Relaxed structures: SnSiS2Se2

Sheets with different numbers of (100) layers were taken from layered SnSiS2Se2, stacked as in the bulk. Indices refer to the conventional cell of the ordered crystal (Pm). On the hexagonal axes of the simpler crystal in which Si and Sn aren't told apart, (100) is of the type {0001}. Each sheet stands free in vacuum, and its atoms and in-plane lattice relaxed.

A sheet of SnSiS2Se2 (Pm), 1 layer, relaxed in PBE+D3(BJ) (GPAW):
6
Lattice="3.5536 0 0 0 6.2082 0 0 0 15.9806" pbc="T T F"
S 1.777 2.265 6.505
S 0 5.026 6.581
Sn 0 1.04 7.905
Si 1.777 4.128 7.934
Se 0 3.214 9.44
Se 1.777 6.056 9.474

A sheet of SnSiS2Se2 (Pm), 2 layers, relaxed in PBE+D3(BJ) (GPAW):
12
Lattice="3.5529 0 0 0 6.2092 0 0 0 21.8969" pbc="T T F"
S 1.776 2.265 6.496
S 0 5.032 6.576
Sn 0 1.043 7.903
Si 1.776 4.129 7.924
Se 0 3.216 9.424
Se 1.776 6.06 9.474
S 1.776 2.217 12.425
S 0 4.984 12.511
Sn 0 0.994 13.826
Si 1.776 4.085 13.859
Se 0 3.168 15.361
Se 1.776 6.012 15.398
